Relaxed structures: Ba2IrAu

In Ba2IrAu, every Ir atom was replaced by Co, Ru or Rh. Each began in the structure of Ba2IrAu, and the atoms and the lattice relaxed within its symmetry.

Ba2CoAu (R3m), spin-polarized, relaxed in PBEsol (VASP):
{"group": "R3m", "cell": {"a": 4.396, "c": 24.787}, "sites": [["Au", "3a", 0, 0, 0.2524], ["Ba", "3a", 0, 0, 0.0022], ["Ba", "3a", 0, 0, 0.8361], ["Co", "3a", 0, 0, 0.586]]}

Ba2RuAu (R3m), relaxed in PBEsol (VASP):
{"group": "R3m", "cell": {"a": 4.48, "c": 25.251}, "sites": [["Au", "3a", 0, 0, 0.2524], ["Ba", "3a", 0, 0, 0.0002], ["Ba", "3a", 0, 0, 0.8381], ["Ru", "3a", 0, 0, 0.5859]]}

Ba2RhAu (R3m), relaxed in PBEsol (VASP):
{"group": "R3m", "cell": {"a": 4.557, "c": 24.554}, "sites": [["Au", "3a", 0, 0, 0.7477], ["Ba", "3a", 0, 0, 0.162], ["Ba", "3a", 0, 0, 0.9997], ["Rh", "3a", 0, 0, 0.414]]}

Ba2CoAu (R3m), held on the lattice of Ba2IrAu, spin-polarized, relaxed in r2SCAN (VASP):
{"group": "R3m", "cell": {"a": 4.597, "c": 25.452}, "sites": [["Au", "3a", 0, 0, 0.2524], ["Ba", "3a", 0, 0, 0.0013], ["Ba", "3a", 0, 0, 0.837], ["Co", "3a", 0, 0, 0.586]]}

Ba2CoAu (R3m), held on the lattice of Ba2IrAu, spin-polarized, relaxed in PBEsol (VASP):
{"group": "R3m", "cell": {"a": 4.548, "c": 24.609}, "sites": [["Au", "3a", 0, 0, 0.7476], ["Ba", "3a", 0, 0, 0.1621], ["Ba", "3a", 0, 0, 0.9997], ["Co", "3a", 0, 0, 0.414]]}
